Relaxed structures: HgZnSe2

Superlattices of HgZnSe2 and CdZnSe2 were built with (0001) interfaces. Each has n planes of Hg and then n of Cd, and n was varied. Indices refer to the conventional cell of the ordered crystal (P63mc). Each stands free: its atoms and lattice relaxed, so the two kinds of layer share one in-plane lattice. The two pure crystals are given unstrained, in the same structure.

CdHgZn2Se4 (P3m1), 1 + 1 superlattice, relaxed in PBE (VASP):
{"group": "P3m1", "cell": {"a": 4.218, "c": 13.944}, "sites": [["Cd", "1b", "1/3", "2/3", 0.4976], ["Hg", "1b", "1/3", "2/3", 0.9955], ["Se", "1a", 0, 0, 0.0739], ["Se", "1b", "1/3", "2/3", 0.3059], ["Se", "1b", "1/3", "2/3", 0.8034], ["Se", "1c", "2/3", "1/3", 0.5717], ["Zn", "1a", 0, 0, 0.2521], ["Zn", "1c", "2/3", "1/3", 0.7498]]}

CdHgZn2Se4 (P3m1), 2 + 2 superlattice, relaxed in PBE (VASP):
{"group": "P3m1", "cell": {"a": 4.218, "c": 27.893}, "sites": [["Cd", "1b", "1/3", "2/3", 0.2494], ["Cd", "1b", "1/3", "2/3", 0.4982], ["Hg", "1b", "1/3", "2/3", 0.7472], ["Hg", "1b", "1/3", "2/3", 0.9983], ["Se", "1a", 0, 0, 0.0375], ["Se", "1a", 0, 0, 0.5353], ["Se", "1b", "1/3", "2/3", 0.1536], ["Se", "1b", "1/3", "2/3", 0.4024], ["Se", "1b", "1/3", "2/3", 0.6511], ["Se", "1b", "1/3", "2/3", 0.9023], ["Se", "1c", "2/3", "1/3", 0.2864], ["Se", "1c", "2/3", "1/3", 0.7865], ["Zn", "1a", 0, 0, 0.1266], ["Zn", "1a", 0, 0, 0.6242], ["Zn", "1c", "2/3", "1/3", 0.3753], ["Zn", "1c", "2/3", "1/3", 0.8757]]}

CdZnSe2 (P63mc), relaxed in PBE (VASP):
{"group": "P6_3mc", "cell": {"a": 4.208, "c": 13.901}, "sites": [["Cd", "2a", 0, 0, 0.4974], ["Se", "2a", 0, 0, 0.3051], ["Se", "2b", "1/3", "2/3", 0.572], ["Zn", "2b", "1/3", "2/3", 0.7506]]}
